Relaxed structures: NiPtGeSi

In NiPtGeSi, every Ni atom was replaced by Co or Pd. Each began in the structure of NiPtGeSi, and the atoms and the lattice relaxed within its symmetry.

PdPtGeSi (Pm), relaxed in PBE:
{"group": "Pm", "cell": {"a": 5.714, "b": 3.623, "c": 6.187, "beta": 90.18}, "sites": [["Ge", "1a", 0.8134, 0, 0.4173], ["Ge", "1b", 0.1825, 0.5, 0.584], ["Pd", "1a", 0.501, 0, 0.7039], ["Pd", "1b", 0.0043, 0.5, 0.1854], ["Pt", "1a", 0.9948, 0, 0.822], ["Pt", "1b", 0.4956, 0.5, 0.2891], ["Si", "1a", 0.3181, 0, 0.0777], ["Si", "1b", 0.6903, 0.5, 0.9208]]}

PdPtGeSi (Pm), held on the lattice of NiPtGeSi, relaxed in PBE:
{"group": "Pm", "cell": {"a": 5.491, "b": 3.567, "c": 5.998, "beta": 90.29}, "sites": [["Ge", "1a", 0.8218, 0, 0.4154], ["Ge", "1b", 0.1768, 0.5, 0.5858], ["Pd", "1a", 0.495, 0, 0.6968], ["Pd", "1b", 0.0095, 0.5, 0.1821], ["Pt", "1a", 0.9891, 0, 0.8237], ["Pt", "1b", 0.5026, 0.5, 0.298], ["Si", "1a", 0.3248, 0, 0.0797], ["Si", "1b", 0.6804, 0.5, 0.9186]]}
